Relaxed structures: TiNbCo4

Biaxial strain was applied to TiNbCo4 in the (110) plane. Positive strain is tensile. The atoms and the rest of the lattice relaxed, so that the only stress is the imposed one.

TiNbCo4 (F-43m), -3% biaxial strain in the (110) plane, relaxed in PBEsol (VASP):
{"group": "Imm2", "cell": {"a": 4.52, "b": 4.771, "c": 6.392}, "sites": [["Co", "4c", 0.2492, 0.5, 0.1264], ["Co", "4d", 0, 0.2515, 0.3748], ["Nb", "2b", 0, 0.5, 0.7508], ["Ti", "2a", 0, 0, 0.9969]]}

TiNbCo4 (F-43m), -1.5% biaxial strain in the (110) plane, relaxed in PBEsol (VASP):
{"group": "Imm2", "cell": {"a": 4.59, "b": 4.712, "c": 6.491}, "sites": [["Co", "4c", 0.2489, 0.5, 0.1261], ["Co", "4d", 0, 0.2514, 0.3745], ["Nb", "2b", 0, 0.5, 0.7503], ["Ti", "2a", 0, 0, 0.9985]]}

TiNbCo4 (F-43m), +1.5% biaxial strain in the (110) plane, relaxed in PBEsol (VASP):
{"group": "Imm2", "cell": {"a": 4.61, "b": 4.729, "c": 6.688}, "sites": [["Co", "4c", 0.2486, 0.5, 0.874], ["Co", "4d", 0, 0.2516, 0.6253], ["Nb", "2b", 0, 0.5, 0.2497], ["Ti", "2a", 0, 0, 0.0017]]}

TiNbCo4 (F-43m), +3% biaxial strain in the (110) plane, relaxed in PBEsol (VASP):
{"group": "Imm2", "cell": {"a": 4.562, "b": 4.799, "c": 6.787}, "sites": [["Co", "4c", 0.2486, 0.5, 0.8736], ["Co", "4d", 0, 0.2517, 0.6248], ["Nb", "2b", 0, 0.5, 0.2494], ["Ti", "2a", 0, 0, 0.0037]]}

TiNbCo4 (F-43m), +3% biaxial strain in the (110) plane, other dimensions held, relaxed in PBEsol (VASP):
{"group": "Imm2", "cell": {"a": 4.66, "b": 4.799, "c": 6.787}, "sites": [["Co", "4c", 0.2486, 0.5, 0.8739], ["Co", "4d", 0, 0.2516, 0.6252], ["Nb", "2b", 0, 0.5, 0.2495], ["Ti", "2a", 0, 0, 0.0024]]}
